Crystal record: Mg2Zn4SSe5 (Cm)

This crystal was built from Cd2Zn4SSe5 (Cm; itself made from ZnSe by substitution) by replacing Cd by Mg.

Method
Structure relaxed by HSE06 in the program VASP. Relaxed separately: r2SCAN (VASP) and the machine-learned potential PET-MAD-S 1.6.

Computing times, on virtual CPUs of a shared Intel Xeon server
Method | k-points | One run
HSE06 (VASP) | 3×3×1 | 4.6 min on 6 CPUs
r2SCAN (VASP) | 6×6×2 | 3.5 min on 12 CPUs
PET-MAD-S 1.6 | n/a | under 1 s on 1 CPU
One run is the wall time to compute the 12-atom cell from scratch, at fixed geometry with those k-points, plus any analysis of its bands, orbitals and charges, which differs between methods. Semilocal runs correct the energies, forces and stresses of HSE06 (VASP) for a coarse k-mesh, and a single run's time leaves them out.

The formation energy's elemental references include the S8 molecule. The HSE06 k-mesh is coarse, which can put its gap about 0.1 eV off.

Structure
The crystal is monoclinic, Cm (No. 8), with a = 13.448 Å, b = 4.051 Å, c = 11.481 Å, β = 115.4°. Its sites are S 2a (0.5062, 0, 0.1300); Zn 2a (0.6622, 0, 0.3316), 2a (0.9988, 0, 0.5024), 2a (0.3302, 0, 0.6633), 2a (0.6657, 0, 0.8283); Se 2a (0.1693, 0, 0.9531), 2a (0.8318, 0, 0.2974), 2a (0.1627, 0, 0.4562), 2a (0.4977, 0, 0.6244), 2a (0.8314, 0, 0.7878); Mg 2a (0.0032, 0, 0.0070), 2a (0.3410, 0, 0.1685).

Properties
Property | Method and value
Band gap (eV) | HSE06 gives 2.80, r2SCAN gives 2.32
Formation energy (eV/atom) | HSE06 gives −1.065, r2SCAN gives −1.075, PET-MAD-S 1.6 gives −1.096
Volume per atom (Å³) | HSE06 gives 23.55, r2SCAN gives 23.27, PET-MAD-S 1.6 gives 23.30
Bulk modulus (GPa) | PET-MAD-S 1.6 gives 58
Harmonic-mean electron mass (m_e) | r2SCAN gives 0.166

In HSE06 the gap is direct; the valence edge is mainly Se p; the conduction edge is mainly Zn s and Se s.

Stability
At 0 K, PET-MAD-S 1.6 finds no imaginary vibration at the zone centre.